Crystal record: NaLiBaCa5N2 (Amm2)

This crystal was modelled from NaLiBa6N2 (P-6m2; itself made from NaBa3N by substitution) by replacing 83.3% of the Ba by Ca in an ordered pattern.

Method
VASP relaxed the cell in PBEsol, with PBE PAW potentials (Li_sv, N, Na_pv, Ca_sv, Ba_sv), a 520 eV cutoff, Gaussian smearing of 0.1 eV. That geometry also served for r2SCAN (VASP). A copy was also relaxed with the machine-learned potential PET-OMAD-S.

Computing times, on virtual CPUs of a shared server
Method | k-points | One run
PBEsol (VASP) | 4×4×5 | 3.6 min on 2 CPUs
r2SCAN (VASP) | 4×4×5 | 15 min on 2 CPUs
PET-OMAD-S | n/a | under 1 s on 1 CPU
One run is the wall time to compute the 10-atom cell from scratch, at fixed geometry with those k-points, plus any analysis of its bands, orbitals and charges, which differs between methods.

The density of states is a broadened average over interpolated bands, and can be 20% or more from the value at the Fermi level itself.

Properties
Method | Formation energy (eV/atom) | Volume per atom (Å³) | Density of states within 0.4 eV of E_F (states/eV per atom)
PBEsol | −0.446 | 30.07 | 0.61
PET-OMAD-S | −0.456 | 30.18 | n/a
r2SCAN | n/a | n/a | 0.55

It has no band gap in PBEsol.

Stability
At 0 K, PET-OMAD-S finds almost no stiffness against one strain. Its PBEsol energy of mixing from NaLiBa6N2 and NaLiCa6N2 in the P-6m2 structure is +11 meV/atom.

Structure
The crystal is orthorhombic (Amm2). Its primitive cell in extended XYZ format, in Å:
10
Lattice="3.6146 -6.2607 0 3.9398 6.4485 0 0 0 6.2674" pbc="T T T"
Li 3.883 2.242 3.134
N 3.655 -2.064 4.739
N 3.655 -2.064 1.529
Na 7.516 0.165 0
Ca 2.206 -1.123 3.134
Ca 3.638 -0.241 0
Ca 2.044 -2.994 0
Ca 5.225 -2.989 0
Ca 3.745 -3.789 3.134
Ba 5.604 -0.938 3.134